Cubic Cd2MoSiO6 from first principles

This crystal was modelled from Ca2TiSiO6 (Fm-3m) by replacing Ca by Cd, then replacing Ti by Mo.

Method
The geometry is from PBEsol (our DFT code, 420 eV cutoff) under symmetry constraints. Single-point runs followed with LDA (VASP). Values from the machine-learned potential MACE-MPA-0 follow a separate relaxation.

Computing times, on virtual CPUs of a shared Intel Xeon (Granite Rapids) server
Method | k-points | One run
PBEsol (our DFT code) | 8×8×8 | 57 s on 1 CPU
LDA (VASP) | 8×8×8 | not given
r2SCAN (our DFT code) | 8×8×8 | 1.9 min on 1 CPU
MACE-MPA-0 | n/a | under 1 s on 1 CPU
One run is the wall time to compute the 10-atom cell from scratch, at fixed geometry with those k-points, plus any analysis of its bands, orbitals and charges, which differs between methods.

A machine-learned potential finds that this structure, once disturbed, distorts and gains at least 135 meV per atom. PBEsol often misses the gap of magnetic compounds like this one. Bulk Cd2MoSiO6 was computed with parallel spins. At its relaxed geometry under PBEsol, the lower of two antiparallel starts ends about 40 meV per magnetic atom higher, and no other order was tried.

Structure
The crystal is cubic (Fm-3m). Its primitive cell in fractional coordinates:
a, b, c = 5.303, 5.303, 5.303 Å; α, β, γ = 60°, 60°, 60°
O 0.7627 0.2373 0.7627
O 0.2373 0.2373 0.7627
O 0.7627 0.7627 0.2373
O 0.7627 0.2373 0.2373
O 0.2373 0.7627 0.2373
O 0.2373 0.7627 0.7627
Si 0 0 0
Cd 0.75 0.75 0.75
Cd 0.25 0.25 0.25
Mo 0.5 0.5 0.5

Stability
At 0 K, MACE-MPA-0 finds it unstable, with imaginary vibration at the zone centre (down to 249i cm⁻¹).

Properties
Property | Method and value
Formation energy (eV/atom) | PBEsol gives −1.629
Spin moment per atom (μB) | PBEsol gives 0.15, LDA gives 0.10
Volume per atom (Å³) | PBEsol gives 10.55, MACE-MPA-0 gives 11.15
Bulk modulus (GPa) | MACE-MPA-0 gives 196

It has no band gap in PBEsol, and the states at the Fermi level are mainly Mo d and O p.